Relaxed structures: PtNi3Si4

A uniaxial stress strained PtNi3Si4 along [010]. Positive strain is tensile. Indices refer to the conventional cell of the ordered crystal (Pm). The atoms and the rest of the lattice relaxed, so that the only stress is the imposed one.

PtNi3Si4 (Pm), -3% uniaxial strain along [010], relaxed in PBE:
{"group": "Pm", "cell": {"a": 5.332, "b": 3.334, "c": 5.836, "beta": 90.26}, "sites": [["Ni", "1a", 0.01, 0, 0.8095], ["Ni", "1a", 0.5036, 0, 0.697], ["Ni", "1b", 0.9961, 0.5, 0.1859], ["Pt", "1b", 0.4964, 0.5, 0.3116], ["Si", "1a", 0.1654, 0, 0.4306], ["Si", "1a", 0.6904, 0, 0.0631], ["Si", "1b", 0.3123, 0.5, 0.9119], ["Si", "1b", 0.8258, 0.5, 0.5903]]}

PtNi3Si4 (Pm), -1.5% uniaxial strain along [010], relaxed in PBE:
{"group": "Pm", "cell": {"a": 5.305, "b": 3.385, "c": 5.795, "beta": 90.23}, "sites": [["Ni", "1a", 0.0101, 0, 0.8093], ["Ni", "1a", 0.5039, 0, 0.6967], ["Ni", "1b", 0.9959, 0.5, 0.1858], ["Pt", "1b", 0.4962, 0.5, 0.312], ["Si", "1a", 0.1654, 0, 0.4281], ["Si", "1a", 0.6898, 0, 0.0658], ["Si", "1b", 0.3125, 0.5, 0.909], ["Si", "1b", 0.8262, 0.5, 0.5933]]}

PtNi3Si4 (Pm), +1.5% uniaxial strain along [010], relaxed in PBE:
{"group": "Pm", "cell": {"a": 5.253, "b": 3.488, "c": 5.71, "beta": 90.21}, "sites": [["Ni", "1a", 0.0106, 0, 0.8095], ["Ni", "1a", 0.5045, 0, 0.6959], ["Ni", "1b", 0.9953, 0.5, 0.1854], ["Pt", "1b", 0.4956, 0.5, 0.3126], ["Si", "1a", 0.1648, 0, 0.4227], ["Si", "1a", 0.6887, 0, 0.0714], ["Si", "1b", 0.3129, 0.5, 0.903], ["Si", "1b", 0.8274, 0.5, 0.5994]]}

PtNi3Si4 (Pm), +3% uniaxial strain along [010], relaxed in PBE:
{"group": "Pm", "cell": {"a": 5.23, "b": 3.54, "c": 5.672, "beta": 90.22}, "sites": [["Ni", "1a", 0.0108, 0, 0.8094], ["Ni", "1a", 0.5048, 0, 0.6957], ["Ni", "1b", 0.9951, 0.5, 0.1854], ["Pt", "1b", 0.4955, 0.5, 0.3127], ["Si", "1a", 0.1647, 0, 0.4198], ["Si", "1a", 0.6885, 0, 0.0744], ["Si", "1b", 0.3127, 0.5, 0.9], ["Si", "1b", 0.8279, 0.5, 0.6025]]}

PtNi3Si4 (Pm), +3% uniaxial strain along [010], other dimensions held, relaxed in PBE:
{"group": "Pm", "cell": {"a": 5.277, "b": 3.54, "c": 5.751, "beta": 90.22}, "sites": [["Ni", "1a", 0.0091, 0, 0.8078], ["Ni", "1a", 0.5035, 0, 0.6972], ["Ni", "1b", 0.9965, 0.5, 0.1867], ["Pt", "1b", 0.4969, 0.5, 0.3114], ["Si", "1a", 0.167, 0, 0.4221], ["Si", "1a", 0.6895, 0, 0.0729], ["Si", "1b", 0.3113, 0.5, 0.9025], ["Si", "1b", 0.8263, 0.5, 0.5995]]}
